Relaxed structures: MgCdZn4O6

One point defect at a time was put into MgCdZn4O6: Mg-on-Zn antisite (site 3 of 4); O interstitial. The perfect cell has 24 atoms. Its lattice was held, and the atoms relaxed.

MgCdZn4O6 (Cm), relaxed in PBEsol (Quantum ESPRESSO):
{"group": "Cm", "cell": {"a": 17.057, "b": 3.267, "c": 5.687, "beta": 109.39}, "sites": [["Cd", "2a", 0.3353, 0.5, 0.4979], ["Mg", "2a", 0.3319, 0, 0.0003], ["O", "2a", 0.1247, 0.5, 0.6229], ["O", "2a", 0.1257, 0, 0.1265], ["O", "2a", 0.2836, 0, 0.6419], ["O", "2a", 0.2875, 0.5, 0.0975], ["O", "2a", 0.4569, 0, 0.1249], ["O", "2a", 0.4705, 0.5, 0.6398], ["Zn", "2a", 0.0025, 0, 0.0092], ["Zn", "2a", 0.0032, 0.5, 0.4978], ["Zn", "2a", 0.1633, 0, 0.4977], ["Zn", "2a", 0.1648, 0.5, 0.9937]]}

A neutral Mg-on-Zn antisite (site 3 of 4) in MgCdZn4O6 (Cm), 24-atom cell, relaxed in PBEsol (Quantum ESPRESSO):
24
Lattice="-3.2674 -5.6593 0 -6.5588 0.0139 -0.0041 1.6407 -2.8337 -8.0424" pbc="T T T"
Zn -6.514 -5.665 -8.004
Zn -3.304 -5.638 -7.993
Zn -4.885 -2.845 -8.003
Zn -1.663 -2.812 -7.989
O -6.55 -5.653 -6.025
O -3.276 -5.654 -6.041
O -4.914 -2.819 -6.024
O -1.646 -2.823 -6.034
Zn -4.903 -6.591 -5.424
Mg -1.649 -6.593 -5.395
Zn -3.277 -3.777 -5.423
Zn -0.01 -3.768 -5.394
O -4.785 -6.671 -3.484
O -3.149 -3.84 -3.483
O -8.304 -6.524 -3.427
O -6.669 -3.697 -3.42
Mg -8.183 -4.711 -2.698
Cd -4.93 -4.699 -2.652
Mg -6.547 -1.876 -2.705
Cd -3.302 -1.867 -2.651
O -8.182 -4.707 -0.689
O -6.55 -1.878 -0.698
O -4.895 -4.719 -0.476
O -3.263 -1.89 -0.476

A neutral O interstitial in MgCdZn4O6 (Cm), 24-atom cell, relaxed in PBEsol (Quantum ESPRESSO):
25
Lattice="-3.2674 -5.6593 0 -6.5588 0.0139 -0.0041 1.6407 -2.8337 -8.0424" pbc="T T T"
Zn -5 -8.361 -8.023
Zn -3.337 -5.539 -7.964
Zn -8.169 -8.381 -7.908
O -6.586 -5.588 -6.113
O -1.697 -2.684 -6.064
O -3.304 -5.529 -6.009
O -4.905 -2.683 -5.955
Zn -0.046 -3.635 -5.677
Zn -4.948 -6.457 -5.414
Zn -1.671 -6.446 -5.359
Zn -3.279 -3.662 -5.389
O -6.547 -4.329 -3.879
O -4.742 -6.645 -3.494
O -3.06 -3.731 -3.468
O -8.327 -6.467 -3.401
Mg -8.139 -4.664 -2.687
Cd -3.292 -1.752 -2.677
O -6.517 -3.552 -2.576
Mg 0.029 -1.676 -2.556
Cd -4.65 -4.74 -2.503
O -8.271 -4.651 -0.684
O -6.595 -1.737 -0.582
O -3.317 -1.786 -0.498
O -4.923 -4.632 -0.361
Zn -1.659 -2.783 -0.028
